Relaxed structures: Cu2SiS3

The amount of V in Cu2SiS3 was varied, by putting it in place of one Si atom in cells of 48 and 24 atoms. In each cell the atoms and the lattice relaxed.

Cu2SiS3 (Cc), relaxed in r2SCAN50:
{"group": "Cc", "cell": {"a": 6.348, "b": 11.288, "c": 6.253, "beta": 107.24}, "sites": [["Cu", "4a", 0.0007, 0.091, 0.9983], ["Cu", "4a", 0.4968, 0.247, 0.001], ["S", "4a", 0.1055, 0.4283, 0.3474], ["S", "4a", 0.1142, 0.2679, 0.8854], ["S", "4a", 0.1341, 0.0825, 0.3872], ["Si", "4a", 0.4745, 0.0826, 0.4784]]}

V substituting for Si in Cu2SiS3 (Cc), 12.5% V, spin-polarized, relaxed in HSE06:
48
Lattice="5.1538 5.615 -5.996 5.1548 -5.6152 -5.9954 -7.5683 5.6161 -6.0513" pbc="T T T"
Cu 4.944 2.842 -15.044
Cu 1.739 4.621 -15.035
S 0.805 2.642 -14.338
S 0.708 6.57 -14.345
S 3.948 4.799 -14.128
Cu -2.409 1.007 -12.03
Cu 3.926 0.983 -12.028
Cu 0.769 2.727 -12.041
Cu 7.142 2.768 -12.038
Cu 0.742 6.574 -12.031
Si -2.3 4.678 -11.921
Si 4.057 4.668 -11.901
S 2.983 2.968 -11.326
S -0.296 4.652 -11.327
S -0.245 8.509 -11.33
S 6.161 0.831 -11.108
S -0.261 0.865 -11.065
S 2.964 6.433 -11.113
Cu -3.352 2.863 -9.095
Cu 6.179 -2.767 -9
Cu 2.96 -0.972 -8.961
Cu 2.984 2.861 -9.033
Cu -0.249 4.618 -9.014
Si -0.133 0.982 -8.889
Si 6.266 0.952 -8.874
Si -3.309 6.536 -8.943
Si 3.084 6.546 -8.879
S 2.004 -2.973 -8.333
S 1.891 0.961 -8.32
S -1.2 2.671 -8.256
S 5.192 2.661 -8.323
S -1.294 6.555 -8.341
S -4.363 4.78 -8.247
S 5.18 -0.821 -8.104
S 1.976 4.79 -8.111
Cu 1.975 0.996 -6.014
Cu -1.164 2.779 -5.967
Cu 5.168 2.759 -6.032
V -4.27 4.644 -5.896
Si 2.101 4.678 -5.878
S 4.186 -2.641 -5.33
S 0.913 -0.937 -5.339
S 1.042 2.969 -5.297
S -2.205 4.685 -5.273
S 4.109 4.678 -5.305
S 4.178 0.835 -5.128
Cu 1.01 -0.983 -3.036
S -0.063 0.933 -2.309

V substituting for Si in Cu2SiS3 (Cc), 12.5% V, spin-polarized, relaxed in PBEsol:
48
Lattice="5.1285 5.4986 -5.9677 5.1306 -5.5045 -5.9714 -7.4129 5.501 -5.9199" pbc="T T T"
Cu 4.99 2.8 -14.919
Cu 1.856 4.549 -14.884
S 0.888 2.65 -14.155
S 0.855 6.442 -14.167
S 3.987 4.659 -14.045
Cu 7.132 2.681 -11.956
Cu 3.991 0.919 -11.917
Cu -2.274 0.955 -11.886
Cu 0.858 2.656 -11.903
Cu 0.838 6.419 -11.904
Si 4.085 4.548 -11.807
Si -2.18 4.558 -11.764
S 3.016 2.834 -11.199
S -0.155 4.54 -11.168
S -0.153 8.289 -11.181
S 6.138 0.842 -11.072
S 2.987 6.335 -11.055
S -0.183 0.87 -10.995
Cu -3.241 2.817 -8.957
Cu 6.158 -2.689 -8.941
Cu 3.001 -0.93 -8.902
Cu 3.011 2.824 -8.95
Cu -0.152 4.554 -8.909
Si 6.237 0.945 -8.824
Si -0.068 0.983 -8.802
Si -3.205 6.419 -8.807
Si 3.102 6.431 -8.808
S 2.02 -2.853 -8.233
S 1.972 0.954 -8.223
S 5.163 2.667 -8.243
S -1.169 6.436 -8.206
S 5.143 -0.847 -8.089
S -1.136 2.68 -8.136
S -4.261 4.647 -8.123
S 1.988 4.653 -8.077
Cu 2.009 0.945 -5.968
Cu 5.152 2.676 -5.994
Cu -1.1 2.703 -5.887
V -4.179 4.559 -5.811
Si 2.109 4.557 -5.831
S 4.148 -2.658 -5.275
S 0.986 -0.937 -5.267
S 4.137 4.562 -5.256
S 1.051 2.837 -5.218
S -2.104 4.564 -5.177
S 4.134 0.847 -5.133
Cu 1.025 -0.943 -3.015
S 0.001 0.927 -2.264

V substituting for Si in Cu2SiS3 (Cc), 12.5% V, spin-polarized, relaxed in r2SCAN:
48
Lattice="5.1511 5.5551 -5.9931 5.1523 -5.554 -5.9911 -7.4876 5.5564 -5.9821" pbc="T T T"
Cu 4.976 2.815 -14.99
Cu 1.824 4.588 -14.97
S 0.864 2.651 -14.255
S 0.798 6.504 -14.265
S 3.985 4.726 -14.108
Cu 3.979 0.943 -11.974
Cu -2.321 0.979 -11.959
Cu 0.827 2.7 -11.977
Cu 7.156 2.73 -12.011
Cu 0.807 6.499 -11.976
Cu -2.307 8.28 -12.003
Si 4.085 4.607 -11.872
Si -2.228 4.616 -11.85
S 3.017 2.9 -11.274
S -0.213 4.599 -11.251
S -0.194 8.372 -11.245
S 6.172 0.847 -11.109
S 2.993 6.388 -11.104
S -0.214 0.887 -11.039
Cu 6.181 -2.726 -8.982
Cu -3.289 2.838 -9.025
Cu 3.005 2.839 -9.001
Cu -0.181 4.591 -8.966
Cu 2.999 -0.942 -8.94
Si -0.096 0.989 -8.859
Si 6.264 0.955 -8.863
Si -3.254 6.475 -8.883
Si 3.101 6.492 -8.858
S 2.02 -2.905 -8.285
S 1.937 0.959 -8.276
S 5.189 2.669 -8.295
S -1.23 6.487 -8.269
S -1.158 2.682 -8.2
S -4.31 4.711 -8.211
S 5.178 -0.836 -8.111
S 1.994 4.716 -8.11
Cu 2.009 0.968 -5.996
Cu -1.131 2.755 -5.928
V -4.225 4.593 -5.861
Si 2.111 4.613 -5.865
S 4.178 -2.649 -5.309
S 0.953 -0.933 -5.306
S 1.056 2.897 -5.263
S 4.128 4.619 -5.288
S -2.133 4.626 -5.211
S 4.165 0.848 -5.147
Cu 1.022 -0.956 -3.029
S -0.034 0.931 -2.285

V substituting for Si in Cu2SiS3 (Cc), 12.5% V, spin-polarized, relaxed in r2SCAN50:
48
Lattice="5.1151 5.6417 -5.9502 5.1151 -5.6422 -5.9508 -7.5966 5.6416 -6.0794" pbc="T T T"
Cu 4.855 2.847 -14.952
Cu 1.646 4.62 -14.983
S 0.728 2.616 -14.313
S 0.603 6.588 -14.318
S 3.871 4.843 -14.041
Cu -2.479 1.032 -12.015
Cu 3.868 1.032 -11.978
Cu 0.696 2.755 -12.012
Cu 7.065 2.802 -11.965
Cu 0.686 6.612 -11.992
Si -2.363 4.711 -11.909
Si 3.986 4.704 -11.84
S 2.916 3.02 -11.289
S -0.382 4.685 -11.318
S -0.309 8.586 -11.31
S -0.313 0.843 -11.016
S 6.101 0.817 -11.024
S 2.906 6.446 -11.043
Cu -3.399 2.854 -9.098
Cu 2.93 2.855 -8.992
Cu -0.306 4.615 -8.991
Cu 6.122 -2.798 -8.944
Cu 2.908 -0.998 -8.899
Si -0.178 0.97 -8.858
Si -3.347 6.558 -8.942
Si 6.214 0.945 -8.816
Si 3.032 6.567 -8.836
S 1.961 -3.02 -8.312
S 1.822 0.951 -8.297
S -1.24 2.645 -8.255
S 5.148 2.638 -8.285
S -1.356 6.573 -8.345
S -4.39 4.817 -8.237
S 1.939 4.834 -8.055
S 5.139 -0.804 -8.038
Cu 1.934 1.023 -5.979
Cu -1.193 2.788 -5.963
Cu 5.1 2.785 -5.992
V -4.291 4.657 -5.898
Si 2.068 4.714 -5.849
S 4.158 -2.617 -5.31
S 0.858 -0.927 -5.33
S 1.014 3.022 -5.29
S -2.257 4.723 -5.296
S 4.054 4.717 -5.281
S 4.158 0.821 -5.073
Cu 0.99 -1.007 -3.016
S -0.098 0.926 -2.319

V substituting for Si in Cu2SiS3 (Cc), 25% V, spin-polarized, relaxed in HSE06 (doubtful):
24
Lattice="-6.3702 0.0016 -0.0108 -3.1866 5.6162 -0.0049 -2.3848 -0.0002 -12.0765" pbc="T T T"
Cu -8.803 0.926 -12.083
V -8.662 4.613 -11.962
S -9.792 2.874 -11.375
S -6.598 4.617 -11.339
S -6.626 0.826 -11.114
Cu -9.729 2.863 -9.094
Cu -6.574 4.657 -9.027
Si -6.481 0.985 -8.938
S -4.459 0.967 -8.366
S -7.54 2.687 -8.327
S -4.358 4.816 -8.147
Cu -4.351 1.015 -6.051
Cu -7.516 2.813 -6.042
Si -4.246 4.704 -5.91
S -5.307 2.988 -5.364
S -8.607 4.715 -5.346
S -2.142 0.868 -5.154
Cu -5.324 2.849 -3.071
Cu -8.546 4.633 -3.036
Si -2.077 0.928 -2.913
S -6.431 0.948 -2.321
S -3.134 2.648 -2.318
S -6.325 4.781 -2.231
Cu -3.211 2.692 -0.01

V substituting for Si in Cu2SiS3 (Cc), 25% V, spin-polarized, relaxed in PBEsol:
24
Lattice="-6.2727 0.0012 0.0411 -3.1374 5.495 0.0259 -2.2503 -0.0109 -11.9291" pbc="T T T"
Cu -8.581 0.866 -11.874
Cu -5.38 2.599 -11.887
V -8.452 4.54 -11.807
S -9.526 2.773 -11.148
S -6.384 4.475 -11.139
S -6.46 0.828 -10.985
Cu -9.518 2.813 -8.917
Cu -6.381 4.572 -8.895
Si -6.32 0.978 -8.794
S -4.28 0.948 -8.217
S -7.381 2.688 -8.155
S -4.247 4.663 -8.059
Cu -4.223 0.958 -5.959
Cu -7.355 2.729 -5.917
Si -4.142 4.577 -5.815
S -5.204 2.849 -5.235
S -8.389 4.591 -5.186
S -2.093 0.881 -5.121
Cu -5.218 2.789 -2.993
Si -2.031 0.92 -2.871
Cu -8.386 4.548 -2.929
S -6.272 0.933 -2.217
S -3.087 2.646 -2.228
S -6.233 4.635 -2.18

V substituting for Si in Cu2SiS3 (Cc), 25% V, spin-polarized, relaxed in r2SCAN:
24
Lattice="-6.3282 0.0007 0.0226 -3.1648 5.5551 0.0108 -2.3059 0.0015 -12.0119" pbc="T T T"
Cu -8.677 0.904 -11.974
Cu -5.471 2.682 -11.985
V -8.553 4.572 -11.895
S -9.662 2.8 -11.243
S -6.464 4.568 -11.232
S -6.525 0.852 -11.058
Cu -9.636 2.825 -8.998
Cu -6.472 4.619 -8.971
Si -6.403 0.988 -8.878
S -4.374 0.95 -8.282
S -7.461 2.691 -8.239
S -4.298 4.736 -8.116
Cu -4.28 0.984 -5.999
Cu -7.436 2.774 -5.979
Si -4.194 4.64 -5.874
S -5.254 2.918 -5.301
S -8.506 4.652 -5.262
S -2.111 0.883 -5.149
Cu -5.275 2.819 -3.028
Cu -8.467 4.596 -2.978
Si -2.058 0.928 -2.898
S -6.358 0.943 -2.265
S -3.112 2.653 -2.273
S -6.284 4.71 -2.229

V substituting for Si in Cu2SiS3 (Cc), 25% V, spin-polarized, relaxed in r2SCAN50:
24
Lattice="-6.4115 0.0054 -0.0616 -3.2105 5.6666 -0.0257 -2.4965 -0.0088 -12.1125" pbc="T T T"
Cu -9.062 0.892 -12.172
V -8.896 4.645 -12.065
S -9.985 2.839 -11.443
S -6.762 4.614 -11.328
S -6.814 0.857 -11.151
Cu -9.839 2.945 -9.191
Si -6.582 0.98 -9.064
Cu -6.819 4.685 -9.123
S -4.569 0.991 -8.438
S -7.618 2.67 -8.376
S -10.828 4.913 -8.207
Cu -4.364 1.049 -6.068
Cu -7.563 2.878 -6.056
Si -4.276 4.778 -5.926
S -5.319 3.059 -5.447
S -8.696 4.79 -5.437
S -2.135 0.872 -5.172
Cu -5.37 2.816 -3.113
Cu -8.623 4.652 -3.083
Si -2.107 0.915 -2.928
S -6.526 0.928 -2.388
S -3.163 2.623 -2.371
S -6.366 4.828 -2.348
Cu -3.227 2.734 -0.048
